Relaxed structures: Ba3Hf2ZrO9

In Ba3Hf2ZrO9, one Hf atom in 6 was replaced by Nb, Ta or Bi. All runs used one cell of 45 atoms, in which the atoms and the lattice relaxed.

Ba3Hf2ZrO9 (P-3m1), relaxed in r2SCAN:
{"group": "P-3m1", "cell": {"a": 5.92, "c": 7.251}, "sites": [["Ba", "1a", 0, 0, 0], ["Ba", "2d", "1/3", "2/3", 0.3336], ["Hf", "2d", "1/3", "2/3", 0.8344], ["O", "3e", 0, 0.5, 0], ["O", "6i", 0.1674, 0.3347, 0.6676], ["Zr", "1b", 0, 0, 0.5]]}

Ba3Hf2ZrO9 (P-3m1), relaxed in PBE0:
{"group": "P-3m1", "cell": {"a": 5.912, "c": 7.241}, "sites": [["Ba", "1a", 0, 0, 0], ["Ba", "2d", "1/3", "2/3", 0.6664], ["Hf", "2d", "1/3", "2/3", 0.166], ["O", "3e", 0, 0.5, 0], ["O", "6i", 0.1671, 0.3341, 0.3328], ["Zr", "1b", 0, 0, 0.5]]}

Nb substituting for Hf in Ba3Hf2ZrO9 (P-3m1), 1 in 6, spin-polarized, relaxed in r2SCAN:
{"group": "R3", "cell": {"a": 10.234, "c": 21.726}, "sites": [["Ba", "3a", 0, 0, 0.2222], ["Ba", "3a", 0, 0, 0.5555], ["Ba", "3a", 0, 0, 0.8891], ["Ba", "9b", 0, 0.6675, 0.0002], ["Ba", "9b", 0.0006, 0.3339, 0.7777], ["Hf", "3a", 0, 0, 0.3886], ["Hf", "3a", 0, 0, 0.7219], ["Hf", "9b", 0.0006, 0.3339, 0.6115], ["Nb", "3a", 0, 0, 0.0555], ["O", "9b", 0.0001, 0.8374, 0.1099], ["O", "9b", 0.0007, 0.4987, 0.8892], ["O", "9b", 0.0009, 0.1674, 0.6667], ["O", "9b", 0.001, 0.8339, 0.7773], ["O", "9b", 0.1636, 0.0001, 0.0006], ["O", "9b", 0.166, 0.3334, 0.8892], ["O", "9b", 0.1666, 0.4989, 0.0002], ["O", "9b", 0.1667, 0.1657, 0.444], ["O", "9b", 0.1668, 0.8329, 0.5559], ["Zr", "9b", 0.0001, 0.6672, 0.1667]]}

Nb substituting for Hf in Ba3Hf2ZrO9 (P-3m1), 1 in 6, spin-polarized, relaxed in PBEsol:
{"group": "R3", "cell": {"a": 10.179, "c": 21.598}, "sites": [["Ba", "3a", 0, 0, 0.2223], ["Ba", "3a", 0, 0, 0.5555], ["Ba", "3a", 0, 0, 0.8888], ["Ba", "9b", 0.0001, 0.667, 0.3334], ["Ba", "9b", 0.0002, 0.3334, 0.1111], ["Hf", "3a", 0, 0, 0.0553], ["Hf", "3a", 0, 0, 0.722], ["Hf", "9b", 0.0008, 0.334, 0.9448], ["Nb", "3a", 0, 0, 0.3888], ["O", "9b", 0, 0.838, 0.4429], ["O", "9b", 0.001, 0.4986, 0.2224], ["O", "9b", 0.0011, 0.1676, 0.0001], ["O", "9b", 0.0013, 0.8338, 0.1107], ["O", "9b", 0.1629, 0, 0.3343], ["O", "9b", 0.1661, 0.3334, 0.2225], ["O", "9b", 0.1665, 0.8323, 0.8893], ["O", "9b", 0.1666, 0.4985, 0.3335], ["O", "9b", 0.1669, 0.1658, 0.7775], ["Zr", "9b", 0.0001, 0.6674, 0.5]]}

Nb substituting for Hf in Ba3Hf2ZrO9 (P-3m1), 1 in 6, spin-polarized, relaxed in PBE0 (doubtful: the run may have ended in a false, metastable or unconverged electronic or spin state):
{"group": "R3", "cell": {"a": 10.206, "c": 21.732}, "sites": [["Ba", "3a", 0, 0, 0.222], ["Ba", "3a", 0, 0, 0.556], ["Ba", "3a", 0, 0, 0.8888], ["Ba", "9b", 0, 0.6688, 0.3335], ["Ba", "9b", 0.0019, 0.3352, 0.111], ["Hf", "3a", 0, 0, 0.0553], ["Hf", "3a", 0, 0, 0.7221], ["Hf", "9b", 0.0009, 0.3341, 0.9448], ["Nb", "3a", 0, 0, 0.3889], ["O", "9b", 0.0001, 0.8376, 0.4438], ["O", "9b", 0.0005, 0.499, 0.2225], ["O", "9b", 0.001, 0.8335, 0.1107], ["O", "9b", 0.0013, 0.1677, 0.0001], ["O", "9b", 0.1631, 0.0001, 0.3334], ["O", "9b", 0.1663, 0.3335, 0.2224], ["O", "9b", 0.1665, 0.8327, 0.889], ["O", "9b", 0.1665, 0.4988, 0.3336], ["O", "9b", 0.1673, 0.166, 0.7775], ["Zr", "9b", 0.0002, 0.6674, 0.5]]}

Ta substituting for Hf in Ba3Hf2ZrO9 (P-3m1), 1 in 6, spin-polarized, relaxed in r2SCAN:
{"group": "R3", "cell": {"a": 10.231, "c": 21.71}, "sites": [["Ba", "3a", 0, 0, 0.2218], ["Ba", "3a", 0, 0, 0.556], ["Ba", "3a", 0, 0, 0.8888], ["Ba", "9b", 0.0001, 0.6661, 0.3333], ["Ba", "9b", 0.0008, 0.3334, 0.7779], ["Hf", "3a", 0, 0, 0.0552], ["Hf", "3a", 0, 0, 0.7221], ["Hf", "9b", 0.0007, 0.334, 0.9448], ["O", "9b", 0, 0.1616, 0.3346], ["O", "9b", 0, 0.8393, 0.4424], ["O", "9b", 0.0011, 0.4983, 0.2225], ["O", "9b", 0.0013, 0.1679, 0.0001], ["O", "9b", 0.0014, 0.834, 0.1106], ["O", "9b", 0.1659, 0.3334, 0.2226], ["O", "9b", 0.1666, 0.4983, 0.3336], ["O", "9b", 0.1666, 0.8322, 0.8894], ["O", "9b", 0.167, 0.1658, 0.7774], ["Ta", "3a", 0, 0, 0.3887], ["Zr", "9b", 0.0001, 0.6673, 0.5001]]}

Ta substituting for Hf in Ba3Hf2ZrO9 (P-3m1), 1 in 6, spin-polarized, relaxed in PBEsol:
{"group": "R3", "cell": {"a": 10.177, "c": 21.597}, "sites": [["Ba", "3a", 0, 0, 0.2227], ["Ba", "3a", 0, 0, 0.5555], ["Ba", "3a", 0, 0, 0.8883], ["Ba", "9b", 0, 0.6658, 0.9999], ["Ba", "9b", 0.0011, 0.3334, 0.4447], ["Hf", "3a", 0, 0, 0.3888], ["Hf", "3a", 0, 0, 0.7219], ["Hf", "9b", 0.0009, 0.3341, 0.6114], ["O", "9b", 0, 0.1617, 0.0013], ["O", "9b", 0, 0.8391, 0.1091], ["O", "9b", 0.0012, 0.4984, 0.8891], ["O", "9b", 0.0014, 0.1679, 0.6667], ["O", "9b", 0.0016, 0.8339, 0.7773], ["O", "9b", 0.1661, 0.3334, 0.8892], ["O", "9b", 0.1664, 0.8318, 0.556], ["O", "9b", 0.1666, 0.4982, 0.0003], ["O", "9b", 0.1671, 0.1659, 0.4442], ["Ta", "3a", 0, 0, 0.0554], ["Zr", "9b", 0.0001, 0.6674, 0.1667]]}

Bi substituting for Hf in Ba3Hf2ZrO9 (P-3m1), 1 in 6, spin-polarized, relaxed in r2SCAN:
{"group": "R3", "cell": {"a": 10.311, "c": 21.865}, "sites": [["Ba", "3a", 0, 0, 0.2218], ["Ba", "3a", 0, 0, 0.556], ["Ba", "3a", 0, 0, 0.8888], ["Ba", "9b", 0.0004, 0.3346, 0.4442], ["Ba", "9b", 0.001, 0.6674, 0.667], ["Bi", "3a", 0, 0, 0.3886], ["Hf", "3a", 0, 0, 0.0549], ["Hf", "3a", 0, 0, 0.7221], ["Hf", "9b", 0.001, 0.3381, 0.2773], ["O", "9b", 0, 0.4992, 0.8892], ["O", "9b", 0.0015, 0.8269, 0.4465], ["O", "9b", 0.0021, 0.4977, 0.5554], ["O", "9b", 0.0025, 0.1664, 0.6661], ["O", "9b", 0.0027, 0.8359, 0.7773], ["O", "9b", 0.1592, 0.4909, 0.998], ["O", "9b", 0.1656, 0.1634, 0.1113], ["O", "9b", 0.1657, 0.8304, 0.5562], ["O", "9b", 0.1675, 0.0029, 0], ["Zr", "9b", 0.0046, 0.6701, 0.8342]]}

Bi substituting for Hf in Ba3Hf2ZrO9 (P-3m1), 1 in 6, spin-polarized, relaxed in PBEsol:
{"group": "R3", "cell": {"a": 10.261, "c": 21.756}, "sites": [["Ba", "3a", 0, 0, 0.2228], ["Ba", "3a", 0, 0, 0.5554], ["Ba", "3a", 0, 0, 0.8882], ["Ba", "9b", 0.0005, 0.335, 0.1109], ["Ba", "9b", 0.0015, 0.6678, 0.3336], ["Bi", "3a", 0, 0, 0.0553], ["Hf", "3a", 0, 0, 0.3889], ["Hf", "3a", 0, 0, 0.7216], ["Hf", "9b", 0.0011, 0.3383, 0.9439], ["O", "9b", 0.0001, 0.4993, 0.5558], ["O", "9b", 0.0018, 0.1659, 0.3326], ["O", "9b", 0.0026, 0.4977, 0.2218], ["O", "9b", 0.0039, 0.8276, 0.1133], ["O", "9b", 0.0041, 0.8364, 0.444], ["O", "9b", 0.1601, 0.4895, 0.6646], ["O", "9b", 0.1653, 0.1637, 0.7781], ["O", "9b", 0.1654, 0.8296, 0.223], ["O", "9b", 0.1682, 0.0042, 0.6668], ["Zr", "9b", 0.0048, 0.6702, 0.5009]]}

Bi substituting for Hf in Ba3Hf2ZrO9 (P-3m1), 1 in 6, spin-polarized, relaxed in PBE0:
{"group": "R3", "cell": {"a": 10.293, "c": 21.826}, "sites": [["Ba", "3a", 0, 0, 0.2217], ["Ba", "3a", 0, 0, 0.556], ["Ba", "3a", 0, 0, 0.8888], ["Ba", "9b", 0.0003, 0.3346, 0.4442], ["Ba", "9b", 0.0011, 0.6675, 0.6669], ["Bi", "3a", 0, 0, 0.3887], ["Hf", "3a", 0, 0, 0.0551], ["Hf", "3a", 0, 0, 0.7222], ["Hf", "9b", 0.0009, 0.3376, 0.2772], ["O", "9b", 0, 0.4995, 0.8891], ["O", "9b", 0.0014, 0.8271, 0.4463], ["O", "9b", 0.0019, 0.4981, 0.5553], ["O", "9b", 0.0023, 0.1664, 0.6661], ["O", "9b", 0.0026, 0.8355, 0.7775], ["O", "9b", 0.16, 0.4918, 0.9982], ["O", "9b", 0.1655, 0.8303, 0.5561], ["O", "9b", 0.166, 0.1638, 0.1114], ["O", "9b", 0.1675, 0.0028, 0], ["Zr", "9b", 0.0042, 0.6698, 0.8341]]}

Bi substituting for Hf in Ba3Hf2ZrO9 (P-3m1), 1 in 6, spin-polarized, relaxed in HSE06:
{"group": "R3", "cell": {"a": 10.293, "c": 21.827}, "sites": [["Ba", "3a", 0, 0, 0.2227], ["Ba", "3a", 0, 0, 0.5554], ["Ba", "3a", 0, 0, 0.8884], ["Ba", "9b", 0.0003, 0.3346, 0.1109], ["Ba", "9b", 0.0011, 0.6676, 0.3336], ["Bi", "3a", 0, 0, 0.0554], ["Hf", "3a", 0, 0, 0.3889], ["Hf", "3a", 0, 0, 0.7217], ["Hf", "9b", 0.0009, 0.3376, 0.9439], ["O", "9b", 0, 0.4995, 0.5557], ["O", "9b", 0.0015, 0.8271, 0.113], ["O", "9b", 0.0019, 0.4981, 0.222], ["O", "9b", 0.0023, 0.1664, 0.3327], ["O", "9b", 0.0027, 0.8356, 0.4441], ["O", "9b", 0.16, 0.4918, 0.6648], ["O", "9b", 0.1655, 0.8303, 0.2228], ["O", "9b", 0.166, 0.1638, 0.7781], ["O", "9b", 0.1675, 0.0028, 0.6667], ["Zr", "9b", 0.0042, 0.6698, 0.5008]]}
